Relaxed structures: NiO2

The amount of Br in NiO2 was varied, by putting it in place of one O atom in cells of 27, 18 and 9 atoms. In each cell the atoms and the lattice relaxed.

Br substituting for O in NiO2 (P-3m1), 5.56% Br, spin-polarized, relaxed in r2SCAN+D3(BJ) (VASP):
{"group": "R3m", "cell": {"a": 8.405, "c": 14.833}, "sites": [["Br", "3a", 0, 0, 0.7736], ["Ni", "9b", 0.1042, 0.5521, 0.5558], ["Ni", "9b", 0.1104, 0.2208, 0.2269], ["Ni", "9b", 0.111, 0.222, 0.556], ["O", "3a", 0, 0, 0.1637], ["O", "3a", 0, 0, 0.4934], ["O", "9b", 0.2185, 0.1093, 0.2919], ["O", "9b", 0.2196, 0.1098, 0.9498], ["O", "9b", 0.2211, 0.1106, 0.6204], ["O", "18c", 0.0024, 0.3402, 0.8278]]}

Br substituting for O in NiO2 (P-3m1), 5.56% Br, spin-polarized, relaxed in rev-vdW-DF2 (VASP):
{"group": "R3m", "cell": {"a": 8.494, "c": 14.554}, "sites": [["Br", "3a", 0, 0, 0.7722], ["Ni", "9b", 0.1044, 0.5522, 0.5561], ["Ni", "9b", 0.1103, 0.2207, 0.227], ["Ni", "9b", 0.1111, 0.2222, 0.5556], ["O", "3a", 0, 0, 0.1625], ["O", "3a", 0, 0, 0.4917], ["O", "9b", 0.2187, 0.1094, 0.2936], ["O", "9b", 0.2197, 0.1099, 0.9512], ["O", "9b", 0.2209, 0.1105, 0.6214], ["O", "18c", 0.0029, 0.3399, 0.8265]]}

Br substituting for O in NiO2 (P-3m1), 8.33% Br, spin-polarized, relaxed in r2SCAN+D3(BJ) (VASP):
{"group": "P31m", "cell": {"a": 4.874, "c": 9.578}, "sites": [["Br", "1a", 0, 0, 0.156], ["Ni", "3c", 0, 0.3335, 0.5223], ["Ni", "3c", 0, 0.3392, 0.9685], ["O", "1a", 0, 0, 0.619], ["O", "2b", "1/3", "2/3", 0.0642], ["O", "2b", "1/3", "2/3", 0.619], ["O", "3c", 0, 0.6669, 0.4245], ["O", "3c", 0, 0.6786, 0.871]]}

Br substituting for O in NiO2 (P-3m1), 8.33% Br, spin-polarized, relaxed in rev-vdW-DF2 (VASP):
{"group": "P31m", "cell": {"a": 4.921, "c": 9.485}, "sites": [["Br", "1a", 0, 0, 0.1594], ["Ni", "3c", 0, 0.3335, 0.5221], ["Ni", "3c", 0, 0.3382, 0.9684], ["O", "1a", 0, 0, 0.6203], ["O", "2b", "1/3", "2/3", 0.0653], ["O", "2b", "1/3", "2/3", 0.6201], ["O", "3c", 0, 0.6672, 0.423], ["O", "3c", 0, 0.6785, 0.8697]]}

Br substituting for O in NiO2 (P-3m1), 16.7% Br, spin-polarized, relaxed in r2SCAN+D3(BJ) (VASP):
9
Lattice="4.2817 2.472 0 0 -4.944 0 -1.4272 2.472 -5.1677" pbc="T T T"
O 1.427 -0.824 -4.357
O 2.854 1.648 -4.353
Br 0 1.648 -3.5
O 0.06 -1.617 -1.011
O 2.798 -1.612 -1.011
O 1.424 0.757 -1.011
Ni 1.428 -2.506 -0.086
Ni 2.883 0.018 -0.086
Ni 4.252 2.488 -0.086

Br substituting for O in NiO2 (P-3m1), 16.7% Br, spin-polarized, relaxed in rev-vdW-DF2 (VASP):
9
Lattice="4.3155 2.4916 0 0 -4.9831 0 -1.4385 2.4916 -5.1388" pbc="T T T"
O 1.439 -0.831 -4.327
O 2.877 1.661 -4.321
Br 0 1.661 -3.458
O 0.06 -1.632 -1.017
O 2.822 -1.624 -1.017
O 1.434 0.764 -1.017
Ni 1.44 -2.521 -0.087
Ni 2.902 0.016 -0.087
Ni 4.289 2.505 -0.087
